Relaxed structures: B7N5P2

In B7N5P2, every P atom was replaced by As or Sb. Each began in the structure of B7N5P2, and the atoms and the lattice relaxed within its symmetry.

B7N5As2 (I-4m2), relaxed in PBEsol (VASP):
{"group": "I-4m2", "cell": {"a": 2.789, "c": 27.931}, "sites": [["As", "4f", 0, 0.5, 0.6712], ["B", "2b", 0, 0, 0.5], ["B", "4e", 0, 0, 0.0616], ["B", "4e", 0, 0, 0.22], ["B", "4e", 0, 0, 0.3777], ["N", "2c", 0, 0.5, 0.25], ["N", "4f", 0, 0.5, 0.0922], ["N", "4f", 0, 0.5, 0.5308]]}

B7N5Sb2 (I-4m2), unstable to distortion according to a learned potential, relaxed in PBEsol (VASP):
{"group": "I-4m2", "cell": {"a": 2.636, "c": 37.113}, "sites": [["B", "2a", 0, 0, 0], ["B", "4e", 0, 0, 0.0947], ["B", "4e", 0, 0, 0.2726], ["B", "4e", 0, 0, 0.4522], ["N", "2d", 0, 0.5, 0.75], ["N", "4f", 0, 0.5, 0.0239], ["N", "4f", 0, 0.5, 0.572], ["Sb", "4f", 0, 0.5, 0.1559]]}

B7N5As2 (I-4m2), held on the lattice of B7N5P2, relaxed in r2SCAN (VASP):
{"group": "I-4m2", "cell": {"a": 2.75, "c": 27.371}, "sites": [["As", "4f", 0, 0.5, 0.6712], ["B", "2b", 0, 0, 0.5], ["B", "4e", 0, 0, 0.0617], ["B", "4e", 0, 0, 0.2199], ["B", "4e", 0, 0, 0.3774], ["N", "2c", 0, 0.5, 0.25], ["N", "4f", 0, 0.5, 0.0923], ["N", "4f", 0, 0.5, 0.5309]]}

B7N5As2 (I-4m2), held on the lattice of B7N5P2, relaxed in PBEsol (VASP):
{"group": "I-4m2", "cell": {"a": 2.738, "c": 27.363}, "sites": [["As", "4f", 0, 0.5, 0.6711], ["B", "2b", 0, 0, 0.5], ["B", "4e", 0, 0, 0.0614], ["B", "4e", 0, 0, 0.2203], ["B", "4e", 0, 0, 0.3782], ["N", "2c", 0, 0.5, 0.25], ["N", "4f", 0, 0.5, 0.092], ["N", "4f", 0, 0.5, 0.5307]]}
